CuSbSe2 (Immm)

This crystal was modelled from CuBiO2 (P4mm; itself made from SnO by substitution) by replacing Bi by Sb, then replacing O by Se, then relaxing it anew from a structure of space group Immm.

Structure relaxed by PBE+D3(BJ) in the program Quantum ESPRESSO.

Computing times, on virtual CPUs of a shared server
Method | k-points | One run
PBE+D3(BJ) (Quantum ESPRESSO) | 9×9×9 | 3.3 min on 16 CPUs
r2SCAN+rVV10 (VASP) | 9×9×9 | not given
One run is the wall time to compute the 8-atom cell from scratch, at fixed geometry with those k-points, plus any analysis of its bands, orbitals and charges, which differs between methods.

The cell's proportions changed by 44% as it relaxed. A machine-learned potential finds that this structure, once disturbed, distorts and gains at least 236 meV per atom. The density of states is a broadened average over interpolated bands, and can be 20% or more from the value at the Fermi level itself.

The crystal is orthorhombic (Immm). Its primitive cell in extended XYZ format, in Å:
8
Lattice="-3.7481 0 0 0 7.3693 0 1.874 -3.6847 -7.764" pbc="T T T"
Se 0 1.906 -2.211
Se 0 5.463 -2.211
Se -1.874 -1.778 -5.553
Se -1.874 1.778 -5.553
Cu 0 2.367 0
Cu 0 5.002 0
Sb 0 3.685 -4.66
Sb -1.874 0 -3.104

In PBE+D3(BJ) another structure, of space group P21/m, lies 235 meV/atom lower.

Property | PBE+D3(BJ)
Formation energy (eV/atom) | 0.108
Volume per atom (Å³) | 26.81
Density of states at E_F (states/eV per atom) | 0.19

It has no band gap in PBE+D3(BJ).